Relaxed structures: SrMn2O4

A uniaxial stress strained SrMn2O4 along [100]. Positive strain is tensile. Indices refer to the conventional cell of the ordered crystal (C2/c). On the tetragonal axes of the simpler crystal in which Mn and Sr aren't told apart, [100] is of the type <110>. The atoms and the rest of the lattice relaxed, so that the only stress is the imposed one.

SrMn2O4 (C2/c), +0.5% uniaxial strain along [100], spin-polarized, relaxed in PBE:
{"group": "C2/c", "cell": {"a": 8.476, "b": 9.84, "c": 6.007, "beta": 134.69}, "sites": [["Mn", "4b", 0, 0.5, 0], ["Mn", "4d", 0.25, 0.25, 0.5], ["O", "8f", 0.1335, 0.3259, 0.1211], ["O", "8f", 0.234, 0.0754, 0.3492], ["Sr", "4e", 0, 0.1249, 0.75]]}

SrMn2O4 (C2/c), +1% uniaxial strain along [100], spin-polarized, relaxed in PBE:
{"group": "C2/c", "cell": {"a": 8.45, "b": 9.835, "c": 6.002, "beta": 134.37}, "sites": [["Mn", "4b", 0, 0.5, 0], ["Mn", "4d", 0.25, 0.25, 0.5], ["O", "8f", 0.133, 0.3258, 0.1215], ["O", "8f", 0.2335, 0.0754, 0.3482], ["Sr", "4e", 0, 0.125, 0.75]]}

SrMn2O4 (C2/c), +1.5% uniaxial strain along [100], spin-polarized, relaxed in PBE:
{"group": "C2/c", "cell": {"a": 8.423, "b": 9.83, "c": 5.998, "beta": 134.04}, "sites": [["Mn", "4b", 0, 0.5, 0], ["Mn", "4d", 0.25, 0.25, 0.5], ["O", "8f", 0.1325, 0.3257, 0.1219], ["O", "8f", 0.2331, 0.0755, 0.3472], ["Sr", "4e", 0, 0.1251, 0.75]]}

SrMn2O4 (C2/c), +1.5% uniaxial strain along [100], other dimensions held, spin-polarized, relaxed in PBE:
{"group": "C2/c", "cell": {"a": 8.503, "b": 9.845, "c": 6.055, "beta": 134.59}, "sites": [["Mn", "4b", 0, 0.5, 0], ["Mn", "4d", 0.25, 0.25, 0.5], ["O", "8f", 0.135, 0.3255, 0.6504], ["O", "8f", 0.2397, 0.0759, 0.6236], ["Sr", "4e", 0, 0.125, 0.75]]}
